SnSiO4 (P-3m1)

SnSiO4 was derived from GeSiO4 (P-3m1; itself made from SiO2 by substitution) by replacing Ge by Sn.

Method
We optimised the atoms and lattice with plane-wave PBE in our DFT code, keeping the symmetry. We then ran the hybrid HSE06@PBE (GPAW) on the result. For comparison we relaxed it with the machine-learned potential SevenNet-0.

Computing times, on virtual CPUs of a shared Intel Xeon (Granite Rapids) server
Method | k-points | One run
PBE (our DFT code) | 5×5×3 | 38 s on 1 CPU
r2SCAN (VASP) | 5×5×3 | not given
HSE06@PBE (GPAW) | 3×3×2 | not given
SevenNet-0 | n/a | under 1 s on 1 CPU
One run is the wall time to compute the 12-atom cell from scratch, at fixed geometry with those k-points, plus any analysis of its bands, orbitals and charges, which differs between methods.

A machine-learned potential finds that this structure, once disturbed, distorts and gains at least 207 meV per atom.

Properties
Property | PBE | HSE06@PBE | SevenNet-0
Band gap (eV) | 1.70 | 3.50 | n/a
Formation energy (eV/atom) | −1.817 | n/a | −1.861
Volume per atom (Å³) | 22.32 | n/a | 22.50
Bulk modulus (GPa) | 98 | n/a | 99

In PBE the gap is direct; the valence edge is mainly O p; the conduction edge is mainly Sn s and O s.

Stability
At 0 K, PBE finds it unstable, with imaginary vibration at the zone centre (down to 237i cm⁻¹).

Structure
The crystal is trigonal (P-3m1). Its primitive cell in JSON:
{"lattice_angstrom": [[5.5787, 0.0, 0.0], [-2.7893, 4.8313, 0.0], [0.0, 0.0, 9.9391]], "species": ["O", "O", "O", "O", "O", "O", "O", "O", "Si", "Si", "Sn", "Sn"], "fractional": [[0.0, 0.5, 0.0], [0.5, 0.0, 0.5], [0.5, 0.5, 0.5], [0.5, 0.5, 0.0], [0.6667, 0.3333, 0.7095], [0.3333, 0.6667, 0.2905], [0.0, 0.5, 0.5], [0.5, 0.0, 0.0], [0.3333, 0.6667, 0.4533], [0.6667, 0.3333, 0.5467], [0.6667, 0.3333, 0.9027], [0.3333, 0.6667, 0.0973]]}